Relaxed structures: Sc2S

Hydrostatic pressure was applied to Sc2S. The atoms and the lattice relaxed at each pressure.

Sc2S (P63mc), relaxed in r2SCAN (VASP):
{"group": "P6_3mc", "cell": {"a": 3.542, "c": 11.476}, "sites": [["S", "2b", "1/3", "2/3", 0.8664], ["Sc", "2a", 0, 0, 0.0008], ["Sc", "2b", "1/3", "2/3", 0.2324]]}

Sc2S (P63mc), relaxed in PBEsol (Quantum ESPRESSO):
{"group": "P6_3mc", "cell": {"a": 3.501, "c": 11.261}, "sites": [["S", "2b", "1/3", "2/3", 0.8663], ["Sc", "2a", 0, 0, 0.4991], ["Sc", "2b", "1/3", "2/3", 0.2342]]}

Sc2S (P63mc), relaxed in MS0 (VASP):
{"group": "P6_3mc", "cell": {"a": 3.538, "c": 11.551}, "sites": [["S", "2b", "1/3", "2/3", 0.8665], ["Sc", "2a", 0, 0, 0.0029], ["Sc", "2b", "1/3", "2/3", 0.2302]]}

Sc2S (P63mc), at 1 GPa, relaxed in r2SCAN (VASP):
{"group": "P6_3mc", "cell": {"a": 3.527, "c": 11.431}, "sites": [["S", "2b", "1/3", "2/3", 0.8664], ["Sc", "2a", 0, 0, 0.0011], ["Sc", "2b", "1/3", "2/3", 0.2321]]}

Sc2S (P63mc), at 1 GPa, relaxed in PBEsol (Quantum ESPRESSO):
{"group": "P6_3mc", "cell": {"a": 3.486, "c": 11.216}, "sites": [["S", "2b", "1/3", "2/3", 0.8663], ["Sc", "2a", 0, 0, 0.4996], ["Sc", "2b", "1/3", "2/3", 0.2337]]}

Sc2S (P63mc), at 1 GPa, relaxed in MS0 (VASP):
{"group": "P6_3mc", "cell": {"a": 3.522, "c": 11.506}, "sites": [["S", "2b", "1/3", "2/3", 0.8665], ["Sc", "2a", 0, 0, 0.0031], ["Sc", "2b", "1/3", "2/3", 0.2299]]}

Sc2S (P63mc), at 2 GPa, relaxed in r2SCAN (VASP):
{"group": "P6_3mc", "cell": {"a": 3.512, "c": 11.39}, "sites": [["S", "2b", "1/3", "2/3", 0.8664], ["Sc", "2a", 0, 0, 0.0015], ["Sc", "2b", "1/3", "2/3", 0.2317]]}

Sc2S (P63mc), at 2 GPa, relaxed in PBEsol (Quantum ESPRESSO):
{"group": "P6_3mc", "cell": {"a": 3.472, "c": 11.174}, "sites": [["S", "2b", "1/3", "2/3", 0.8663], ["Sc", "2a", 0, 0, 0.0001], ["Sc", "2b", "1/3", "2/3", 0.2332]]}

Sc2S (P63mc), at 2 GPa, relaxed in MS0 (VASP):
{"group": "P6_3mc", "cell": {"a": 3.509, "c": 11.464}, "sites": [["S", "2b", "1/3", "2/3", 0.8665], ["Sc", "2a", 0, 0, 0.0033], ["Sc", "2b", "1/3", "2/3", 0.2298]]}

Sc2S (P63mc), at 3 GPa, relaxed in r2SCAN (VASP):
{"group": "P6_3mc", "cell": {"a": 3.499, "c": 11.349}, "sites": [["S", "2b", "1/3", "2/3", 0.8664], ["Sc", "2a", 0, 0, 0.0019], ["Sc", "2b", "1/3", "2/3", 0.2314]]}

Sc2S (P63mc), at 3 GPa, relaxed in PBEsol (Quantum ESPRESSO):
{"group": "P6_3mc", "cell": {"a": 3.459, "c": 11.134}, "sites": [["S", "2b", "1/3", "2/3", 0.8663], ["Sc", "2a", 0, 0, 0.0005], ["Sc", "2b", "1/3", "2/3", 0.2328]]}

Sc2S (P63mc), at 3 GPa, relaxed in MS0 (VASP):
{"group": "P6_3mc", "cell": {"a": 3.497, "c": 11.423}, "sites": [["S", "2b", "1/3", "2/3", 0.8665], ["Sc", "2a", 0, 0, 0.0034], ["Sc", "2b", "1/3", "2/3", 0.2297]]}
